Relaxed structures: Hf4ZrW3C8

Biaxial strain was applied to Hf4ZrW3C8 in the (001) plane. Positive strain is tensile. Indices refer to the conventional cell of the ordered crystal (Cm). The atoms and the rest of the lattice relaxed, so that the only stress is the imposed one.

Hf4ZrW3C8 (Cm), -2.4% biaxial strain in the (001) plane, relaxed in PBEsol (VASP):
{"group": "Cm", "cell": {"a": 20.331, "b": 3.109, "c": 5.632, "beta": 94.88}, "sites": [["C", "2a", 0.0662, 0.5, 0.1966], ["C", "2a", 0.0718, 0, 0.6924], ["C", "2a", 0.1826, 0.5, 0.5524], ["C", "2a", 0.188, 0, 0.0618], ["C", "2a", 0.3068, 0, 0.4263], ["C", "2a", 0.3087, 0.5, 0.9416], ["C", "2a", 0.4374, 0, 0.8101], ["C", "2a", 0.4378, 0.5, 0.3182], ["Hf", "2a", 0.0046, 0.5, 0.5057], ["Hf", "2a", 0.2446, 0, 0.7447], ["Hf", "2a", 0.373, 0.5, 0.6237], ["Hf", "2a", 0.3741, 0, 0.1261], ["W", "2a", 0.126, 0.5, 0.9054], ["W", "2a", 0.1288, 0, 0.3524], ["W", "2a", 0.2477, 0.5, 0.2388], ["Zr", "2a", 0.0019, 0, 0.0038]]}

Hf4ZrW3C8 (Cm), -1.2% biaxial strain in the (001) plane, relaxed in PBEsol (VASP):
{"group": "Cm", "cell": {"a": 20.581, "b": 3.147, "c": 5.586, "beta": 95.13}, "sites": [["C", "2a", 0.0622, 0, 0.6822], ["C", "2a", 0.0626, 0.5, 0.1896], ["C", "2a", 0.1913, 0, 0.0581], ["C", "2a", 0.1933, 0.5, 0.574], ["C", "2a", 0.312, 0.5, 0.9378], ["C", "2a", 0.3173, 0, 0.4475], ["C", "2a", 0.4283, 0.5, 0.3077], ["C", "2a", 0.4337, 0, 0.8037], ["Hf", "2a", 0.1259, 0.5, 0.8739], ["Hf", "2a", 0.127, 0, 0.376], ["Hf", "2a", 0.2552, 0.5, 0.2556], ["Hf", "2a", 0.4956, 0, 0.4945], ["W", "2a", 0.2526, 0, 0.7616], ["W", "2a", 0.3717, 0.5, 0.6471], ["W", "2a", 0.3733, 0, 0.0945], ["Zr", "2a", 0.4979, 0.5, 0.9962]]}

Hf4ZrW3C8 (Cm), +1.2% biaxial strain in the (001) plane, relaxed in PBEsol (VASP):
{"group": "Cm", "cell": {"a": 21.081, "b": 3.223, "c": 5.502, "beta": 95.61}, "sites": [["C", "2a", 0.0668, 0.5, 0.1962], ["C", "2a", 0.0715, 0, 0.6923], ["C", "2a", 0.1828, 0.5, 0.5526], ["C", "2a", 0.1879, 0, 0.0628], ["C", "2a", 0.3066, 0, 0.4255], ["C", "2a", 0.3084, 0.5, 0.9422], ["C", "2a", 0.4373, 0, 0.8107], ["C", "2a", 0.4378, 0.5, 0.3174], ["Hf", "2a", 0.0041, 0.5, 0.5052], ["Hf", "2a", 0.2451, 0, 0.7438], ["Hf", "2a", 0.373, 0.5, 0.6246], ["Hf", "2a", 0.3742, 0, 0.1261], ["W", "2a", 0.1274, 0, 0.3536], ["W", "2a", 0.1277, 0.5, 0.9055], ["W", "2a", 0.2469, 0.5, 0.2376], ["Zr", "2a", 0.0024, 0, 0.004]]}

Hf4ZrW3C8 (Cm), +2.4% biaxial strain in the (001) plane, relaxed in PBEsol (VASP):
{"group": "Cm", "cell": {"a": 21.331, "b": 3.262, "c": 5.464, "beta": 95.83}, "sites": [["C", "2a", 0.067, 0.5, 0.1962], ["C", "2a", 0.0715, 0, 0.6922], ["C", "2a", 0.1828, 0.5, 0.5527], ["C", "2a", 0.1878, 0, 0.0631], ["C", "2a", 0.3066, 0, 0.4252], ["C", "2a", 0.3083, 0.5, 0.9422], ["C", "2a", 0.4373, 0, 0.8108], ["C", "2a", 0.4378, 0.5, 0.3173], ["Hf", "2a", 0.004, 0.5, 0.5051], ["Hf", "2a", 0.2452, 0, 0.7433], ["Hf", "2a", 0.3729, 0.5, 0.625], ["Hf", "2a", 0.3743, 0, 0.1261], ["W", "2a", 0.127, 0, 0.3541], ["W", "2a", 0.1282, 0.5, 0.9058], ["W", "2a", 0.2469, 0.5, 0.2369], ["Zr", "2a", 0.0025, 0, 0.0041]]}

Hf4ZrW3C8 (Cm), +2.4% biaxial strain in the (001) plane, other dimensions held, relaxed in PBEsol (VASP):
{"group": "Cm", "cell": {"a": 21.331, "b": 3.262, "c": 5.544, "beta": 95.5}, "sites": [["C", "2a", 0.067, 0.5, 0.1967], ["C", "2a", 0.0716, 0, 0.6933], ["C", "2a", 0.1828, 0.5, 0.5516], ["C", "2a", 0.1879, 0, 0.0625], ["C", "2a", 0.3065, 0, 0.4246], ["C", "2a", 0.3082, 0.5, 0.9422], ["C", "2a", 0.4373, 0, 0.8109], ["C", "2a", 0.4377, 0.5, 0.3176], ["Hf", "2a", 0.0043, 0.5, 0.5056], ["Hf", "2a", 0.2448, 0, 0.7422], ["Hf", "2a", 0.3731, 0.5, 0.625], ["Hf", "2a", 0.3742, 0, 0.1262], ["W", "2a", 0.1275, 0, 0.3529], ["W", "2a", 0.1279, 0.5, 0.9086], ["W", "2a", 0.2468, 0.5, 0.2354], ["Zr", "2a", 0.0025, 0, 0.0047]]}
